Relaxed structures: La2ZrRh4Sb3

One point defect at a time was put into La2ZrRh4Sb3: Zr-on-Rh antisite (site 3 of 3); Sb vacancy (4-fold site). The perfect cell has 30 atoms. Its lattice was held, and the atoms relaxed.

A neutral Zr-on-Rh antisite (site 3 of 3) in La2ZrRh4Sb3 (P-4m2), 30-atom cell, relaxed in r2SCAN:
30
Lattice="4.4013 4.4013 0 -4.4013 8.8026 0 0 0 11.1803" pbc="T T T"
Zr 0.016 4.463 0.068
Zr -0.081 13.092 0.091
Sb 2.161 6.605 0.508
Rh -2.17 8.801 1.438
Rh 2.167 4.237 1.64
Rh -2.205 4.566 1.596
La 0.004 10.992 2.899
La 0.057 2.211 2.996
La -0.008 6.601 3.018
Sb -2.165 8.77 4.022
Sb 2.239 4.392 4.188
Sb -2.219 4.453 4.158
Rh 2.159 6.637 5.531
Rh -4.309 8.666 5.51
Rh -2.09 10.937 5.524
Rh -0.004 4.509 5.568
Rh -2.145 6.638 5.646
Rh -0.017 8.808 5.588
Sb 0.035 2.146 6.786
Sb 0.064 6.683 7.105
Sb 0.035 10.965 7.07
La 2.162 4.233 8.071
La -2.114 4.542 8.128
La -2.239 8.802 8.276
Zr -0.603 2.171 9.443
Rh 0.334 6.633 9.713
Rh -0.028 10.993 9.682
Sb 2.001 2.171 11.04
Sb -2.124 6.635 11.088
Zr 0.06 8.847 11.167

A neutral Zr-on-Rh antisite (site 3 of 3) in La2ZrRh4Sb3 (P-4m2), 30-atom cell, relaxed in PBEsol:
30
Lattice="4.3556 4.3556 0 -4.3556 8.7112 0 0 0 11.115" pbc="T T T"
Zr 0.01 4.39 0.067
Zr -0.079 12.98 0.085
Sb 2.131 6.526 0.517
Rh -2.139 8.71 1.422
Rh 2.144 4.172 1.636
Rh -2.182 4.527 1.589
La -0.005 10.882 2.855
La 0.045 2.183 2.971
La -0.012 6.527 2.978
Sb -2.146 8.675 3.987
Sb -2.203 4.407 4.13
Sb 2.207 4.342 4.161
Rh -0.009 4.457 5.54
Rh 2.135 6.562 5.503
Rh -4.273 8.592 5.48
Rh -2.074 10.817 5.495
Rh -2.131 6.573 5.609
Rh -0.021 8.715 5.554
Sb 0.036 2.131 6.771
Sb 0.032 10.857 7.035
Sb 0.053 6.61 7.074
La 2.146 4.209 8.034
La -2.099 4.484 8.099
La -2.216 8.718 8.242
Zr -0.579 2.157 9.413
Rh -0.018 10.891 9.616
Rh 0.347 6.553 9.653
Sb 1.998 2.149 10.966
Sb -2.087 6.567 11.004
Zr 0.074 8.754 11.095

A neutral Sb vacancy (4-fold site) in La2ZrRh4Sb3 (P-4m2), 30-atom cell, relaxed in r2SCAN:
{"group": "C222", "cell": {"a": 6.224, "b": 18.673, "c": 11.18}, "sites": [["La", "4k", 0.25, 0.25, 0.7354], ["La", "8l", 0.2426, 0.0847, 0.2619], ["Rh", "2c", 0, 0.5, 0.5], ["Rh", "2d", 0, 0, 0.5], ["Rh", "4h", 0, 0.1641, 0.5], ["Rh", "4h", 0, 0.3343, 0.5], ["Rh", "4k", 0.25, 0.25, 0.1347], ["Rh", "8l", 0.2199, 0.4272, 0.8755], ["Sb", "4g", 0, 0.1626, 0], ["Sb", "4k", 0.25, 0.25, 0.37], ["Sb", "8l", 0.2456, 0.418, 0.6361], ["Zr", "2a", 0, 0, 0], ["Zr", "4g", 0, 0.3332, 0]]}

A neutral Sb vacancy (4-fold site) in La2ZrRh4Sb3 (P-4m2), 30-atom cell, relaxed in PBEsol:
{"group": "C222", "cell": {"a": 6.16, "b": 18.479, "c": 11.115}, "sites": [["La", "4k", 0.25, 0.25, 0.7361], ["La", "8l", 0.243, 0.0848, 0.2607], ["Rh", "2c", 0, 0.5, 0.5], ["Rh", "2d", 0, 0, 0.5], ["Rh", "4h", 0, 0.1639, 0.5], ["Rh", "4h", 0, 0.3348, 0.5], ["Rh", "4k", 0.25, 0.25, 0.1353], ["Rh", "8l", 0.2128, 0.4292, 0.8774], ["Sb", "4g", 0, 0.1621, 0], ["Sb", "4k", 0.25, 0.25, 0.3701], ["Sb", "8l", 0.2459, 0.4182, 0.6378], ["Zr", "2a", 0, 0, 0], ["Zr", "4g", 0, 0.3327, 0]]}
